Monoclinic Bi4SSe5 from first principles

The starting structure is that of Bi2Te2S (R-3m), with half of the S replaced by Se and Te replaced by Se in one ordered arrangement.

Structure relaxed by PBE+D3(BJ) in the program VASP. Also run on that structure: the hybrid HSE06@PBE (GPAW). Relaxed separately: the machine-learned potential PET-OMat-S+D3(BJ).

Computing times, on virtual CPUs of a shared server
Method | k-points | One run
PBE+D3(BJ) (VASP) | 6×4×6 | not given
r2SCAN+D4 (VASP) | 6×4×6 | not given
HSE06@PBE (GPAW) | 4×2×4 | 12 min on 4 CPUs
PET-OMat-S+D3(BJ) | n/a | under 1 s on 1 CPU
One run is the wall time to compute the 10-atom cell from scratch, at fixed geometry with those k-points, plus any analysis of its bands, orbitals and charges, which differs between methods.

Spin-orbit coupling is left out of the properties listed below, though the crystal holds Bi. The formation energy's elemental references include the S8 molecule.

Method | Band gap (eV) | Formation energy (eV/atom) | Volume per atom (Å³) | Bulk modulus (GPa)
PBE+D3(BJ) | 0.15 | −0.414 | 27.71 | n/a
HSE06@PBE | 0.52 | n/a | n/a | n/a
PET-OMat-S+D3(BJ) | n/a | −0.412 | 27.81 | 36

The PBE+D3(BJ) gap is so narrow that the bands may be crossed or inverted.

At 0 K, local-orbital LDA in the program CP2K finds no imaginary vibration at the zone centre.

data_Bi4SSe5
_symmetry_space_group_name_H-M 'C2/m'
_symmetry_Int_Tables_number 12
_cell_length_a 19.011
_cell_length_b 4.119
_cell_length_c 7.134
_cell_angle_alpha 90
_cell_angle_beta 97.2
_cell_angle_gamma 90
loop_
_atom_site_label
_atom_site_fract_x
_atom_site_fract_y
_atom_site_fract_z
S1 0 0.5 0.5
Se1 0 0 0
Se2 0.1847 0 0.3958
Se3 0.3187 0 0.1076
Bi1 0.6002 0 0.2036
Bi2 0.0975 0 0.6947